Relaxed structures: CuBiOTe

In CuBiOTe, one O atom in 8 was replaced by N or F. All runs used one cell of 32 atoms, in which the atoms and the lattice relaxed.

N substituting for O in CuBiOTe (P4/nmm), 1 in 8, relaxed in PBE (VASP):
{"group": "I-4m2", "cell": {"a": 8.111, "c": 19.778}, "sites": [["Bi", "8i", 0, 0.2409, 0.939], ["Bi", "8i", 0, 0.2515, 0.4385], ["Cu", "2c", 0, 0.5, 0.25], ["Cu", "2d", 0, 0.5, 0.75], ["Cu", "4e", 0, 0, 0.2485], ["Cu", "8h", 0.2483, 0.2517, 0.25], ["N", "2a", 0, 0, 0], ["O", "2b", 0, 0, 0.5], ["O", "4f", 0, 0.5, 0.0017], ["O", "8g", 0.2472, 0.2472, 0.5], ["Te", "8i", 0, 0.2473, 0.6648], ["Te", "8i", 0, 0.2519, 0.1612]]}

F substituting for O in CuBiOTe (P4/nmm), 1 in 8, relaxed in PBE (VASP):
{"group": "I-4m2", "cell": {"a": 8.137, "c": 19.5}, "sites": [["Bi", "8i", 0, 0.2501, 0.4378], ["Bi", "8i", 0, 0.264, 0.9316], ["Cu", "2c", 0, 0.5, 0.25], ["Cu", "2d", 0, 0.5, 0.75], ["Cu", "4e", 0, 0, 0.2481], ["Cu", "8h", 0.2483, 0.2517, 0.25], ["F", "2a", 0, 0, 0], ["O", "2b", 0, 0, 0.5], ["O", "4f", 0, 0.5, 0.502], ["O", "8g", 0.2485, 0.2485, 0], ["Te", "8i", 0, 0.2498, 0.661], ["Te", "8i", 0, 0.25, 0.161]]}
